Relaxed structures: Ca2PdH4

In Ca2PdH4, every Ca atom was replaced by Mg, Sr or Ba. Each began in the structure of Ca2PdH4, and the atoms and the lattice relaxed within its symmetry.

Ca2PdH4 (I4/mmm), relaxed in LDA (SIESTA):
{"group": "I4/mmm", "cell": {"a": 3.458, "c": 13.302}, "sites": [["Ca", "4e", 0, 0, 0.3506], ["H", "4d", 0, 0.5, 0.25], ["H", "4e", 0, 0, 0.1249], ["Pd", "2a", 0, 0, 0]]}

Mg2PdH4 (I4/mmm), relaxed in PBEsol (Quantum ESPRESSO):
{"group": "I4/mmm", "cell": {"a": 3.114, "c": 12.906}, "sites": [["H", "4d", 0, 0.5, 0.25], ["H", "4e", 0, 0, 0.1267], ["Mg", "4e", 0, 0, 0.3494], ["Pd", "2a", 0, 0, 0]]}

Mg2PdH4 (I4/mmm), relaxed in LDA (SIESTA):
{"group": "I4/mmm", "cell": {"a": 3.087, "c": 12.783}, "sites": [["H", "4d", 0, 0.5, 0.25], ["H", "4e", 0, 0, 0.1278], ["Mg", "4e", 0, 0, 0.3507], ["Pd", "2a", 0, 0, 0]]}

Ba2PdH4 (I4/mmm), relaxed in PBEsol (Quantum ESPRESSO):
{"group": "I4/mmm", "cell": {"a": 4.031, "c": 14.586}, "sites": [["Ba", "4e", 0, 0, 0.3593], ["H", "4d", 0, 0.5, 0.25], ["H", "4e", 0, 0, 0.1148], ["Pd", "2a", 0, 0, 0]]}

Ba2PdH4 (I4/mmm), held on the lattice of Ca2PdH4, relaxed in r2SCAN (VASP):
{"group": "I4/mmm", "cell": {"a": 3.547, "c": 13.827}, "sites": [["Ba", "4e", 0, 0, 0.3636], ["H", "4d", 0, 0.5, 0.25], ["H", "4e", 0, 0, 0.1198], ["Pd", "2a", 0, 0, 0]]}

Ba2PdH4 (I4/mmm), held on the lattice of Ca2PdH4, relaxed in PBEsol (Quantum ESPRESSO):
{"group": "I4/mmm", "cell": {"a": 3.503, "c": 13.569}, "sites": [["Ba", "4e", 0, 0, 0.3651], ["H", "4d", 0, 0.5, 0.25], ["H", "4e", 0, 0, 0.1234], ["Pd", "2a", 0, 0, 0]]}

Ba2PdH4 (I4/mmm), held on the lattice of Ca2PdH4, relaxed in LDA (SIESTA):
{"group": "I4/mmm", "cell": {"a": 3.452, "c": 13.331}, "sites": [["Ba", "4e", 0, 0, 0.3659], ["H", "4d", 0, 0.5, 0.25], ["H", "4e", 0, 0, 0.1255], ["Pd", "2a", 0, 0, 0]]}
